Relaxed structures from a DFT study of Sb on La's site in LaAlO3 (R-3c)

They can include metastable forms and reference structures, such as a clean host or a free molecule. Learned potentials proposed many of the starting structures, and made any amorphous part.

A periodic cell (Al40La39O120Sb), relaxed in r2SCAN:
200
Lattice="-2.6844 -4.6495 13.1107 8.0532 7.7492 8.7405 -13.4219 1.5498 4.3702" pbc="T T T"
Sb -0.463 -0.062 3.107
O -1.238 2.038 3.203
O 1.476 2.418 3.187
O -2.618 -0.11 3.408
Al -8.053 1.544 4.364
Al -2.694 1.564 4.388
O -2.593 3.188 5.304
O -9.469 0.91 5.442
O -4.106 0.923 5.448
La 0.034 3.05 5.443
O 2.781 3.168 5.366
O 1.32 0.944 5.544
La -5.381 3.1 5.465
O -6.787 0.759 5.551
O -1.433 0.779 5.577
Al -5.368 -0.009 6.549
Al 0.01 -0.007 6.526
Al 2.687 4.637 6.55
Al -10.755 0.011 6.562
O -3.938 -0.772 7.544
O -6.606 3.887 7.539
O -1.243 3.877 7.526
O -6.617 -0.956 7.631
La -8.07 1.541 7.643
O -9.286 3.726 7.645
O -3.922 3.689 7.617
O 1.44 3.7 7.638
O 4.132 3.905 7.555
La 5.36 6.185 7.591
O -1.268 -0.921 7.651
O -10.674 1.481 7.731
O -5.42 1.464 7.743
La -2.668 1.539 7.66
O -0.064 1.464 7.761
O 2.619 6.116 7.754
Al -2.684 -1.553 8.747
Al -10.755 3.076 8.722
Al -5.356 3.091 8.729
Al 0 3.09 8.727
O -7.966 0.068 9.724
O -2.622 0.073 9.727
O -5.273 4.724 9.712
O 0.068 4.722 9.707
O -4.11 -2.174 9.843
O -13.367 0.012 9.806
La -10.795 0.044 9.777
La -5.371 0.003 9.826
La 0.01 -0.003 9.819
O -6.783 2.487 9.835
O -1.429 2.486 9.834
La -8.06 4.628 9.816
La -2.679 4.649 9.83
La 2.656 4.629 9.811
O 1.266 7.133 9.835
O -1.424 -2.334 9.926
O -9.46 2.311 9.923
O -4.11 2.306 9.928
O 1.258 2.318 9.936
O -1.428 6.96 9.932
O 3.964 6.975 9.943
O 6.688 7.224 9.973
Al -8.05 1.547 10.914
Al -2.682 1.547 10.923
Al 5.318 6.142 10.909
Al -5.368 6.196 10.921
Al 0.005 6.189 10.912
O -11.997 0.782 11.939
O -6.62 0.8 11.922
O -1.245 0.785 11.908
O 1.448 5.422 11.894
O -3.931 5.455 11.922
O -3.956 -3.866 11.951
La -13.409 -1.536 12.004
La -8.08 -1.545 11.985
La -2.663 -1.545 12.011
O -9.307 0.608 12
O -3.934 0.609 12.014
O 1.435 0.593 11.998
La -10.727 3.082 11.997
La -5.364 3.091 12.004
La 0.004 3.087 12.018
O -6.609 5.24 11.998
O 4.133 5.245 12.011
O -1.243 5.255 12.005
La -2.665 7.741 12.029
La 2.642 7.742 12.019
O -10.811 -1.638 12.128
O -5.454 -1.618 12.101
O -0.075 -1.648 12.139
O -8.123 3.021 12.122
O -2.75 3.022 12.116
O 2.623 3.01 12.132
O -5.498 7.671 12.141
O -0.033 7.66 12.113
Al -10.736 -0.001 13.102
Al -5.368 0.004 13.1
Al 0.003 -0.013 13.108
Al -8.04 4.649 13.103
Al -2.675 4.641 13.103
Al 2.684 4.64 13.109
O -7.99 -3.023 14.078
La -5.42 -3.042 14.144
O -2.551 -3.005 14.052
O -10.656 1.631 14.088
O -5.297 1.614 14.103
O 0.088 1.624 14.082
O -7.935 6.301 14.077
O -2.608 6.252 14.101
O 2.759 6.273 14.078
O -12.158 -0.606 14.223
O -6.793 -0.626 14.204
O -1.44 -0.582 14.213
La -8.062 1.543 14.185
La 2.681 1.539 14.2
La -2.681 1.552 14.2
O -4.114 4.03 14.198
O 1.249 4.043 14.209
O -9.47 4.061 14.221
La -5.322 6.195 14.2
La -0.014 6.204 14.209
O -4.086 8.477 14.241
O -9.482 -0.79 14.297
O -4.126 -0.822 14.293
O -6.803 3.844 14.292
O -1.432 3.842 14.296
O 3.931 3.857 14.307
La 5.379 6.171 14.255
Al -13.416 -1.557 15.291
Al -8.056 -1.556 15.287
Al -2.664 -1.574 15.285
Al -10.732 3.093 15.29
Al -5.367 3.103 15.287
Al 0.001 3.087 15.288
O -14.679 -2.516 16.336
O -6.609 -2.352 16.265
O -11.984 -2.327 16.277
O -9.294 2.328 16.277
O -3.938 2.35 16.291
O 1.44 2.345 16.287
O -1.237 6.977 16.276
O -6.58 7.066 16.28
O -9.302 -2.496 16.371
La -10.745 -0.017 16.385
La -5.374 0.025 16.375
La 0.014 -0.022 16.387
O -1.258 2.127 16.363
O -6.622 2.165 16.38
La -8.051 4.603 16.392
La -2.668 4.649 16.393
La 2.684 4.635 16.387
O -3.896 6.773 16.397
O -8.105 -0.091 16.492
O -2.816 -0.107 16.499
O -5.457 4.595 16.467
O -0.075 4.557 16.494
O 5.317 4.576 16.48
Al -16.07 -3.088 17.464
Al -8.052 1.534 17.479
Al -2.688 1.532 17.477
Al 2.691 1.545 17.471
Al -5.35 6.213 17.48
Al -0.006 6.197 17.475
O -10.665 -1.485 18.462
O -7.996 3.162 18.464
O -2.591 3.164 18.459
O 2.769 3.164 18.472
O -6.818 5.572 18.544
La -13.441 -1.585 18.624
O -9.484 0.925 18.567
O 1.262 0.943 18.587
O -4.121 0.964 18.588
La -5.369 3.111 18.569
La -0.01 3.095 18.563
O -1.439 5.601 18.579
O -1.432 0.737 18.662
O -12.167 0.752 18.667
O -6.8 0.752 18.672
O -4.127 5.373 18.669
O 1.25 5.389 18.655
Al -10.735 -0.005 19.659
Al -5.357 -0.005 19.654
Al -8.054 4.639 19.66
Al -2.684 4.646 19.655
Al 2.682 4.643 19.656
O -6.617 3.885 20.646
O -1.249 3.888 20.649
La -2.688 1.537 20.739
O -3.929 3.69 20.74
O 1.427 3.701 20.741
La -8.047 1.537 20.755
O -9.297 3.706 20.753
O -10.797 1.479 20.853
O -5.443 1.46 20.877
Al -5.365 3.101 21.845
Al -0.003 3.096 21.842
O -5.286 4.729 22.815
La -2.692 4.647 22.929
La -8.044 4.662 22.935
O -9.485 2.296 23.035
O -6.802 2.509 22.96

A periodic cell (Al16La15O48Sb, charge +1, atomic moments summing to 0.8 μB), relaxed in r2SCAN:
80
Lattice="-5.3688 3.0997 8.7405 -5.3688 -3.0997 -8.7405 0 -6.1993 8.7405" pbc="T T T"
Sb -5.978 -3.105 -5.463
Al -2.71 -1.573 -4.388
O -6.629 -2.553 -3.512
O -5.096 -4.713 -3.19
O -3.957 -2.202 -3.128
Al -5.313 -3.131 -2.193
O -6.721 -3.972 -1.194
La -5.336 -6.198 -1.093
O -5.585 -1.552 -1.142
La -2.684 -1.564 -1.134
La -8.052 -1.54 -1.06
O -4.02 -3.735 -0.956
Al -8.046 -4.647 0.002
O -9.324 -0.893 0.938
O -5.094 -7.68 0.995
O -6.708 -5.544 1.029
O -3.983 -0.883 0.985
O -7.858 -3.102 1.084
La -5.392 -3.113 1.082
O -2.393 -3.06 1.119
O -4.005 -5.253 1.19
O -6.666 -0.685 1.18
O -1.254 -0.544 1.329
Al -5.313 -6.217 2.157
Al -2.744 -1.586 2.16
Al -8.079 -1.531 2.196
O -6.635 -7.278 3.13
O -9.346 -2.505 3.195
O -3.999 -2.458 3.197
O -5.588 -4.699 3.295
La -2.683 -4.698 3.273
La -8.052 -4.606 3.273
O -6.686 -2.224 3.344
O -8.178 -0.004 3.276
La -5.42 -0.001 3.276
O -2.793 -0.006 3.277
O -3.972 -6.797 3.354
O -1.266 -2.026 3.424
Al -10.683 -3.086 4.394
Al -5.369 -3.117 4.373
O -7.766 -6.237 5.429
O -9.375 -4.044 5.361
O -4.016 -3.986 5.379
La -8.05 -1.528 5.423
O -6.67 0.682 5.371
La -5.306 -6.207 5.455
O -2.486 -6.197 5.462
O -1.337 -3.756 5.526
La -2.731 -1.617 5.545
O -5.172 -1.546 5.451
O -6.701 -3.759 5.55
O -3.985 0.882 5.564
Al -8.036 -4.66 6.546
Al -2.678 -4.659 6.548
Al -5.371 -0.002 6.565
O -9.393 -5.57 7.503
O -4.032 -5.533 7.558
O -8.247 -3.104 7.647
La -5.42 -3.103 7.644
O -2.87 -3.104 7.647
O -6.72 -0.89 7.551
O -6.722 -5.319 7.738
O -1.353 -5.336 7.746
O -4.031 -0.677 7.727
O -5.586 1.542 7.695
Al -10.682 -6.17 8.744
Al -5.37 -6.203 8.723
Al -8.036 -1.544 8.743
La -2.729 -4.592 9.744
O -6.7 -2.441 9.741
O -5.171 -4.654 9.833
La -5.302 0.001 9.832
La -8.048 -4.681 9.862
O -4.015 -2.216 9.912
Al -5.369 -3.089 10.916
O -6.686 -3.985 11.942
O -5.589 -1.511 11.999
O -3.997 -3.751 12.089
Al -2.743 -4.618 13.131
La -5.39 -3.096 14.203

A periodic cell (Al16La15O48Sb, charge +2), relaxed in HSE06:
80
Lattice="-5.3688 3.0997 8.7405 -5.3688 -3.0997 -8.7405 0 -6.1993 8.7405" pbc="T T T"
Sb -5.366 -3.102 -4.826
O -5.04 -4.53 -3.358
O -6.77 -2.661 -3.353
O -4.288 -2.098 -3.359
Al -5.367 -3.102 -2.015
La -5.347 -6.248 -1.074
O -6.578 -4.106 -1.069
O -3.895 -3.646 -1.069
O -5.633 -1.56 -1.062
La -8.106 -1.548 -1.074
La -2.651 -1.508 -1.072
Al -8.042 -4.675 0.021
Al -2.671 -4.632 0.02
Al -5.393 -0.002 0.021
O -5.123 -7.681 0.918
O -9.46 -1.014 0.926
O -1.518 -0.591 0.926
O -4.127 -5.209 1.073
O -7.822 -3.115 1.067
La -5.371 -3.101 1.145
O -4.156 -0.968 1.075
O -6.832 -5.662 1.215
O -2.415 -3.084 1.208
O -6.851 -0.553 1.216
Al -5.288 -6.266 2.15
Al -8.15 -1.587 2.152
Al -2.665 -1.45 2.151
O -3.833 -6.736 3.209
La -2.699 -4.656 3.249
O -9.287 -2.615 3.211
O -2.986 0.036 3.224
O -6.3 -7.603 3.292
O -5.56 -4.713 3.318
La -8.044 -4.636 3.252
O -3.881 -2.472 3.312
O -6.664 -2.136 3.313
O -1.006 -1.659 3.295
O -8.795 -0.048 3.296
La -5.36 -0.011 3.254
Al -2.715 -7.684 4.35
Al -10.665 -3.109 4.35
Al -5.368 -3.103 4.382
Al -2.727 1.488 4.353
O -7.777 -6.26 5.374
O -2.514 -6.189 5.449
O -1.423 -3.601 5.381
O -6.903 0.569 5.382
La -5.366 -6.08 5.517
O -9.474 -4.025 5.455
O -4.096 -3.984 5.483
O -6.77 -3.76 5.484
La -7.951 -1.617 5.516
O -5.237 -1.551 5.473
La -2.79 -1.61 5.514
O -4.113 0.918 5.461
Al -8.045 -4.671 6.543
Al -2.674 -4.635 6.543
Al -5.39 -0.002 6.544
O -9.304 -5.621 7.546
O -1.224 -5.252 7.547
O -3.947 -5.59 7.634
O -8.233 -3.097 7.638
O -3.932 -0.635 7.636
O -5.581 1.554 7.558
O -6.638 -5.291 7.659
La -5.368 -3.103 7.706
O -2.844 -3.114 7.665
O -6.628 -0.919 7.654
La -2.681 -4.676 9.799
La -8.076 -4.648 9.796
O -5.163 -4.643 9.815
O -6.808 -2.504 9.82
O -4.13 -2.15 9.824
La -5.351 0.013 9.796
Al -5.369 -3.102 10.905
O -6.622 -4.116 11.99
O -3.868 -3.687 11.991
O -5.618 -1.518 11.998
La -5.368 -3.106 14.199
Al -5.368 -3.1 17.467

A periodic cell (Al16La15O48Sb, charge +1, net moment 1 μB), relaxed in HSE06:
80
Lattice="-5.3688 3.0997 8.7405 -5.3688 -3.0997 -8.7405 0 -6.1993 8.7405" pbc="T T T"
Al -5.368 -3.1 -8.723
Sb -5.368 -3.105 -4.921
O -5.083 -4.539 -3.385
O -6.759 -2.618 -3.376
O -4.26 -2.129 -3.386
Al -5.368 -3.101 -2.068
La -5.357 -6.254 -1.065
O -6.589 -4.095 -1.103
O -3.899 -3.665 -1.104
O -5.615 -1.557 -1.093
La -8.104 -1.539 -1.062
La -2.642 -1.514 -1.062
Al -8.05 -4.664 0.015
Al -2.675 -4.644 0.014
Al -5.379 0.001 0.015
O -5.175 -7.68 0.96
O -9.436 -0.966 0.974
O -1.493 -0.633 0.97
O -4.14 -5.22 1.073
O -7.827 -3.095 1.064
La -5.371 -3.1 1.13
O -4.139 -0.971 1.075
O -6.833 -5.612 1.17
O -2.452 -3.106 1.159
O -6.81 -0.571 1.171
Al -5.333 -6.245 2.175
Al -8.108 -1.558 2.177
Al -2.661 -1.499 2.175
O -3.856 -6.768 3.213
O -9.297 -2.58 3.221
O -2.949 0.029 3.233
O -6.461 -7.337 3.319
O -5.553 -4.686 3.307
La -2.704 -4.666 3.254
La -8.05 -4.632 3.256
O -3.906 -2.484 3.297
O -6.64 -2.158 3.295
O -1.154 -1.93 3.321
O -8.483 -0.046 3.329
La -5.351 -0.01 3.257
Al -2.693 -7.723 4.346
Al -10.709 -3.109 4.347
Al -2.704 1.528 4.349
Al -5.368 -3.102 4.376
O -7.82 -6.235 5.437
O -2.513 -6.199 5.448
O -1.423 -3.646 5.446
O -6.863 0.598 5.449
La -5.373 -6.109 5.496
O -9.486 -4.018 5.458
O -4.102 -3.996 5.48
O -6.78 -3.746 5.478
La -7.97 -1.595 5.496
La -2.764 -1.602 5.492
O -5.224 -1.545 5.464
O -4.105 0.931 5.463
Al -8.051 -4.659 6.556
Al -2.68 -4.646 6.555
Al -5.376 -0.001 6.555
O -9.314 -5.594 7.592
O -3.945 -5.601 7.634
O -1.244 -5.278 7.591
O -8.241 -3.095 7.643
O -3.922 -0.629 7.634
O -5.549 1.547 7.607
O -6.629 -5.27 7.666
La -5.366 -3.103 7.704
O -2.864 -3.119 7.676
O -6.613 -0.937 7.663
La -8.098 -4.667 9.829
La -2.653 -4.685 9.833
O -5.14 -4.641 9.824
O -6.82 -2.522 9.833
O -4.142 -2.128 9.835
La -5.353 0.042 9.83
Al -5.369 -3.101 10.918
O -6.603 -4.102 12.008
O -3.89 -3.678 12.008
O -5.617 -1.541 12.017
La -5.37 -3.103 14.21

A periodic cell (Al16La15O48Sb), relaxed in HSE06:
80
Lattice="-5.3688 3.0997 8.7405 -5.3688 -3.0997 -8.7405 0 -6.1993 8.7405" pbc="T T T"
Sb -5.89 -3.115 -5.477
O -6.682 -2.53 -3.449
O -5.112 -4.718 -3.184
O -3.97 -2.197 -3.149
Al -5.331 -3.123 -2.204
O -6.707 -3.996 -1.179
La -5.353 -6.197 -1.093
La -2.68 -1.562 -1.121
La -8.049 -1.543 -1.071
O -5.588 -1.55 -1.139
O -4.009 -3.717 -0.972
Al -8.05 -4.648 0
Al -5.365 -0.006 -0.017
O -5.108 -7.673 0.986
O -6.724 -5.548 1.029
O -9.343 -0.892 0.97
O -4.011 -0.913 0.999
O -7.857 -3.098 1.078
La -5.389 -3.11 1.083
O -2.385 -3.072 1.097
O -6.68 -0.68 1.147
O -4.028 -5.232 1.192
O -1.308 -0.553 1.276
Al -5.331 -6.222 2.168
Al -2.721 -1.587 2.161
Al -8.062 -1.527 2.199
O -6.666 -7.233 3.141
O -9.328 -2.5 3.212
O -3.991 -2.488 3.187
O -3.954 -6.806 3.332
O -5.591 -4.709 3.312
La -2.682 -4.687 3.274
La -8.046 -4.62 3.278
O -6.662 -2.242 3.319
O -8.038 -0.008 3.283
La -5.433 -0.001 3.277
O -2.795 -0.011 3.284
O -1.293 -2.075 3.401
Al -8.062 1.523 4.35
Al -10.701 -3.081 4.384
Al -5.365 -3.117 4.368
O -7.758 -6.212 5.434
La -5.305 -6.23 5.441
O -9.4 -4.057 5.367
O -4.037 -3.997 5.391
La -8.063 -1.518 5.412
O -5.146 -1.53 5.43
O -6.681 0.689 5.41
O -2.481 -6.191 5.456
O -1.355 -3.743 5.526
La -2.705 -1.597 5.513
O -6.724 -3.714 5.552
O -4.01 0.923 5.562
Al -8.043 -4.655 6.549
Al -2.682 -4.657 6.549
Al -5.366 0.002 6.564
O -9.38 -5.599 7.514
O -6.705 -0.93 7.542
O -4.015 -5.559 7.565
La -5.419 -3.103 7.644
O -6.702 -5.287 7.736
O -1.335 -5.318 7.724
O -8.285 -3.111 7.655
O -2.893 -3.109 7.652
O -4.016 -0.661 7.717
O -5.591 1.529 7.71
Al -8.043 -1.549 8.74
Al -10.699 -6.179 8.751
O -6.721 -2.471 9.745
O -5.147 -4.658 9.84
La -2.706 -4.609 9.772
La -5.303 0.016 9.842
La -8.061 -4.69 9.87
O -4.032 -2.198 9.909
Al -5.365 -3.089 10.921
O -6.664 -3.974 11.958
O -5.591 -1.509 11.994
O -3.992 -3.733 12.095
Al -2.716 -4.619 13.13
La -5.386 -3.102 14.202

A periodic cell (Al16La15O48Sb, charge +2), relaxed in DD-RSH-CAM:
80
Lattice="-5.3688 3.0997 8.7405 -5.3688 -3.0997 -8.7405 0 -6.1993 8.7405" pbc="T T T"
Sb -5.368 -3.102 -4.806
O -5.039 -4.525 -3.36
O -6.769 -2.667 -3.356
O -4.292 -2.099 -3.363
Al -5.368 -3.102 -2.011
La -5.347 -6.252 -1.074
O -6.578 -4.101 -1.067
O -3.9 -3.647 -1.067
O -5.627 -1.563 -1.06
La -8.104 -1.544 -1.073
La -2.646 -1.508 -1.071
Al -8.042 -4.675 0.02
Al -2.672 -4.632 0.019
Al -5.392 -0.002 0.02
O -5.124 -7.68 0.913
O -9.458 -1.014 0.919
O -1.519 -0.593 0.919
O -4.123 -5.213 1.071
O -7.826 -3.117 1.067
La -5.37 -3.104 1.146
O -4.157 -0.963 1.074
O -6.824 -5.662 1.218
O -2.419 -3.077 1.212
O -6.853 -0.561 1.219
Al -5.28 -6.271 2.148
Al -2.664 -1.441 2.149
Al -8.158 -1.591 2.151
O -3.828 -6.737 3.204
La -2.702 -4.656 3.245
La -8.045 -4.634 3.247
O -9.289 -2.617 3.207
O -2.988 0.041 3.217
O -6.284 -7.616 3.298
O -5.554 -4.711 3.32
O -3.885 -2.466 3.314
O -6.666 -2.142 3.314
O -1.002 -1.639 3.3
O -8.816 -0.054 3.301
La -5.359 -0.01 3.251
Al -2.717 -7.675 4.35
Al -10.656 -3.111 4.35
Al -5.367 -3.103 4.388
Al -2.732 1.481 4.352
O -7.784 -6.268 5.371
O -2.52 -6.186 5.448
O -1.414 -3.6 5.376
O -6.908 0.576 5.378
La -5.366 -6.083 5.515
O -9.469 -4.024 5.453
O -4.091 -3.981 5.485
O -6.768 -3.768 5.483
La -7.951 -1.618 5.515
O -5.245 -1.55 5.475
La -2.791 -1.61 5.511
O -4.114 0.913 5.459
Al -8.045 -4.67 6.546
Al -2.675 -4.636 6.546
Al -5.389 -0.003 6.546
O -9.304 -5.616 7.544
O -1.227 -5.254 7.545
O -3.948 -5.585 7.635
O -8.227 -3.097 7.638
O -3.934 -0.637 7.636
O -5.574 1.553 7.554
O -6.64 -5.296 7.658
La -5.366 -3.102 7.706
O -2.835 -3.111 7.663
O -6.632 -0.913 7.655
La -2.68 -4.676 9.804
La -8.075 -4.649 9.8
O -5.171 -4.644 9.815
O -6.805 -2.497 9.819
O -4.127 -2.157 9.822
La -5.352 0.013 9.801
Al -5.369 -3.102 10.903
O -6.624 -4.111 11.993
O -3.871 -3.689 11.994
O -5.614 -1.518 11.998
La -5.371 -3.106 14.204
Al -5.368 -3.1 17.467

A periodic cell (Al16La15O48Sb, charge +1, net moment 1 μB), relaxed in DD-RSH-CAM:
80
Lattice="-5.3688 3.0997 8.7405 -5.3688 -3.0997 -8.7405 0 -6.1993 8.7405" pbc="T T T"
Al -5.368 -3.1 -8.726
Sb -5.368 -3.102 -4.888
O -5.079 -4.533 -3.388
O -6.758 -2.628 -3.381
O -4.267 -2.128 -3.39
Al -5.368 -3.102 -2.057
La -5.354 -6.254 -1.066
O -6.589 -4.089 -1.099
O -3.903 -3.665 -1.101
O -5.609 -1.56 -1.091
La -8.105 -1.536 -1.063
La -2.639 -1.508 -1.062
Al -2.675 -4.644 0.015
Al -5.379 0.001 0.015
O -5.18 -7.681 0.957
O -9.435 -0.965 0.97
O -1.491 -0.638 0.966
O -4.134 -5.226 1.072
O -7.835 -3.098 1.065
La -5.372 -3.104 1.136
O -4.14 -0.966 1.076
O -6.831 -5.61 1.174
O -2.459 -3.106 1.164
O -6.807 -0.579 1.173
Al -5.329 -6.248 2.175
Al -8.112 -1.56 2.178
Al -2.661 -1.494 2.176
O -3.851 -6.765 3.207
La -2.703 -4.662 3.249
O -9.298 -2.584 3.215
O -2.952 0.033 3.225
O -6.46 -7.331 3.325
O -5.543 -4.685 3.31
La -8.047 -4.629 3.254
O -3.911 -2.476 3.302
O -6.641 -2.164 3.299
O -1.158 -1.927 3.328
O -8.478 -0.049 3.334
La -5.351 -0.008 3.254
Al -2.693 -7.719 4.342
Al -10.704 -3.111 4.344
Al -2.708 1.525 4.345
Al -5.367 -3.103 4.381
O -7.827 -6.239 5.435
O -2.526 -6.197 5.443
O -1.417 -3.651 5.442
O -6.863 0.603 5.447
La -5.38 -6.109 5.496
O -9.479 -4.012 5.454
O -4.099 -3.992 5.481
O -6.777 -3.753 5.478
La -7.968 -1.594 5.496
La -2.765 -1.61 5.493
O -5.231 -1.546 5.465
O -4.101 0.918 5.457
Al -8.051 -4.659 6.556
Al -2.681 -4.647 6.556
Al -5.375 -0.002 6.556
O -9.316 -5.586 7.587
O -3.949 -5.594 7.634
O -1.246 -5.281 7.585
O -8.233 -3.094 7.641
O -3.925 -0.633 7.634
O -5.541 1.546 7.601
O -6.632 -5.278 7.664
La -5.364 -3.1 7.712
O -2.851 -3.116 7.673
O -6.62 -0.927 7.661
Al -2.681 -1.565 8.755
La -8.096 -4.672 9.831
La -2.655 -4.683 9.834
O -5.15 -4.642 9.825
O -6.818 -2.516 9.833
O -4.136 -2.136 9.834
La -5.36 0.036 9.832
Al -5.369 -3.101 10.914
O -6.605 -4.097 12.007
O -3.891 -3.679 12.006
O -5.611 -1.539 12.014
La -5.371 -3.106 14.208

A periodic cell (Al16La15O48Sb), relaxed in DD-RSH-CAM:
80
Lattice="-5.3688 3.0997 8.7405 -5.3688 -3.0997 -8.7405 0 -6.1993 8.7405" pbc="T T T"
Sb -5.931 -3.113 -5.477
O -6.683 -2.525 -3.441
O -5.114 -4.723 -3.176
O -3.96 -2.208 -3.149
Al -5.329 -3.126 -2.204
O -6.712 -3.989 -1.178
La -5.344 -6.193 -1.094
La -2.678 -1.56 -1.123
La -8.047 -1.541 -1.072
O -5.579 -1.55 -1.142
O -4.01 -3.723 -0.97
Al -8.051 -4.646 0.001
Al -5.366 -0.007 -0.017
O -5.111 -7.668 0.979
O -6.723 -5.543 1.028
O -9.333 -0.886 0.968
O -4.01 -0.907 1.005
O -7.867 -3.1 1.079
La -5.397 -3.116 1.081
O -2.394 -3.072 1.1
O -6.673 -0.691 1.144
O -4.02 -5.241 1.189
O -1.307 -0.562 1.269
Al -5.327 -6.224 2.165
Al -2.726 -1.594 2.157
Al -8.062 -1.528 2.2
O -6.676 -7.217 3.14
O -9.327 -2.494 3.214
O -3.997 -2.473 3.187
O -3.95 -6.809 3.33
O -5.584 -4.71 3.31
La -2.681 -4.688 3.273
La -8.044 -4.611 3.281
O -6.663 -2.249 3.32
O -8.019 -0.006 3.28
La -5.443 0.002 3.282
O -2.767 -0.009 3.282
O -1.299 -2.084 3.403
Al -8.061 1.523 4.35
Al -10.697 -3.08 4.387
Al -5.366 -3.118 4.367
O -7.764 -6.213 5.435
La -5.305 -6.237 5.437
O -9.394 -4.053 5.368
O -4.033 -3.992 5.389
La -8.064 -1.521 5.411
O -5.155 -1.534 5.434
O -6.677 0.696 5.413
O -2.492 -6.191 5.457
O -1.351 -3.753 5.527
La -2.709 -1.6 5.518
O -6.715 -3.727 5.553
O -4.006 0.913 5.556
Al -8.042 -4.655 6.549
Al -2.683 -4.659 6.547
Al -5.367 0.002 6.564
O -9.383 -5.587 7.514
O -6.71 -0.919 7.544
O -4.022 -5.549 7.564
La -5.419 -3.096 7.646
O -6.704 -5.292 7.734
O -1.339 -5.321 7.724
O -8.267 -3.109 7.653
O -2.886 -3.109 7.651
O -4.02 -0.664 7.717
O -5.583 1.532 7.71
Al -8.041 -1.549 8.74
Al -10.696 -6.175 8.751
O -6.717 -2.465 9.746
O -5.157 -4.658 9.84
La -2.71 -4.612 9.767
La -5.306 0.011 9.841
La -8.065 -4.691 9.869
O -4.024 -2.208 9.912
Al -5.366 -3.088 10.922
O -6.668 -3.962 11.957
O -5.584 -1.506 11.994
O -3.995 -3.742 12.096
Al -2.72 -4.611 13.135
La -5.391 -3.103 14.203

A periodic cell (Al16La15O48Sb, charge +1, atomic moments summing to 0.9 μB), relaxed in r2SCAN:
80
Lattice="-5.3688 3.0997 8.7405 -5.3688 -3.0997 -8.7405 0 -6.1993 8.7405" pbc="T T T"
Sb -5.371 -3.102 -5.987
O -5.191 -4.708 -3.161
O -6.846 -2.444 -3.168
O -4.057 -2.143 -3.155
Al -5.37 -3.1 -2.204
La -5.36 -6.148 -1.119
O -6.631 -4.012 -1.051
La -8.022 -1.583 -1.12
La -2.733 -1.565 -1.118
O -3.959 -3.731 -1.038
O -5.535 -1.562 -1.042
Al -2.684 -4.644 -0.001
Al -5.378 -0.003 -0.001
O -6.781 -5.627 1.104
O -4.101 -5.296 1.105
O -7.901 -3.095 1.097
La -5.373 -3.103 1.086
O -2.469 -3.06 1.111
O -4.099 -0.909 1.097
O -6.847 -0.61 1.114
O -5.104 -7.848 1.2
O -9.61 -0.951 1.19
O -1.384 -0.496 1.198
Al -5.342 -6.192 2.209
Al -8.061 -1.578 2.206
Al -2.708 -1.532 2.208
O -6.556 -7.328 3.231
O -1.116 -2 3.238
O -8.448 0.036 3.236
O -3.938 -6.736 3.34
O -5.599 -4.664 3.283
La -2.69 -4.673 3.302
La -8.069 -4.636 3.298
O -9.246 -2.524 3.325
O -3.905 -2.518 3.281
O -6.614 -2.123 3.287
La -5.351 0.011 3.299
O -2.938 -0.039 3.33
Al -2.738 -7.741 4.38
Al -10.707 -3.058 4.38
Al -5.37 -3.1 4.379
Al -2.667 1.502 4.378
O -7.854 -6.185 5.391
O -1.454 -3.701 5.397
O -6.8 0.594 5.388
La -5.367 -6.247 5.464
O -2.472 -6.199 5.487
O -9.501 -4.054 5.482
O -4.133 -4.053 5.461
O -6.81 -3.694 5.467
O -5.163 -1.552 5.463
La -8.097 -1.538 5.462
La -2.656 -1.523 5.466
O -4.126 0.954 5.49
Al -8.048 -4.657 6.541
Al -2.685 -4.639 6.542
Al -5.383 -0.004 6.541
O -6.628 -5.294 7.629
La -5.371 -3.099 7.593
O -2.849 -3.092 7.63
O -6.648 -0.918 7.622
O -9.288 -5.617 7.654
O -3.938 -5.565 7.655
O -1.236 -5.227 7.663
O -8.224 -3.114 7.658
O -3.961 -0.628 7.661
O -5.596 1.546 7.657
Al -2.683 -1.556 8.74
La -7.978 -4.612 9.801
O -5.241 -4.647 9.82
La -2.761 -4.605 9.802
O -6.771 -2.438 9.815
O -4.089 -2.214 9.829
La -5.375 -0.09 9.804
Al -5.372 -3.1 10.918
O -6.656 -4.033 11.991
O -3.929 -3.742 12.001
O -5.547 -1.526 11.997
La -5.37 -3.102 14.168
Al -5.371 -3.099 17.372
